Tetragonal Ti8Sn from first principles

The starting structure is a calculated one from the Alexandria database (agm003300462).

Structure relaxed by r2SCAN in the program VASP. Also run on that structure: the hybrid HSE06 (VASP). Relaxed separately: PBEsol (GPAW) and the machine-learned potential PET-MAD-S 1.6.

Computing times, on virtual CPUs of a shared AMD EPYC server
Method | k-points | One run
r2SCAN (VASP) | 9×9×9 | not given
r2SCAN (GPAW) | 9×9×9 | 15 min on 8 CPUs
PBEsol (GPAW) | 9×9×9 | 5.8 min on 8 CPUs
HSE06 (VASP) | 8×8×8 | not given
PET-MAD-S 1.6 | n/a | under 1 s on 1 CPU
PBEsol+DMFT (w2dynamics) | 10×10×10 | not given
One run is the wall time to compute the 9-atom cell from scratch, at fixed geometry with those k-points, plus any analysis of its bands, orbitals and charges, which differs between methods. HSE06 (VASP) takes its exact exchange from every second k-point along each axis. DMFT's k-points and times are for primitive cells, which can have fewer atoms, and one run covers its bands and all the iterations of its loop.

HSE06 tends to make a metal's bands too wide and its moments too large, so a GGA is often nearer to measurement. The density of states is a broadened average over interpolated bands, and can be 20% or more from the value at the Fermi level itself.

data_Ti8Sn
_symmetry_space_group_name_H-M 'I4/mmm'
_symmetry_Int_Tables_number 139
_cell_length_a 8.952
_cell_length_b 8.952
_cell_length_c 3.977
_cell_angle_alpha 90
_cell_angle_beta 90
_cell_angle_gamma 90
loop_
_atom_site_label
_atom_site_fract_x
_atom_site_fract_y
_atom_site_fract_z
Ti1 0.3289 0.3289 0
Ti2 0 0.3378 0
Sn1 0 0 0

Method | Formation energy (eV/atom) | Volume per atom (Å³) | Bulk modulus (GPa) | Density of states at E_F (states/eV per atom)
r2SCAN | −0.125 | 17.71 | n/a | 1.12
HSE06 | n/a | n/a | n/a | 0.69
PBEsol | −0.139 | 17.04 | n/a | 1.26
PET-MAD-S 1.6 | −0.126 | 17.77 | 99 | n/a

It has no band gap in r2SCAN, and the states at the Fermi level are mainly Ti d. It has none in HSE06 either. Dynamical mean-field theory (PBEsol+DMFT in w2dynamics; U = 3.7 eV and J = 0.57 eV on Ti d) describes the paramagnet at 600 K. Such results depend on U and J. The paramagnet is a Fermi liquid. It has a mass enhancement of 1.2 and no large unscreened d moment.

At 0 K, PET-MAD-S 1.6 finds no imaginary vibration in a supercell of 72 atoms.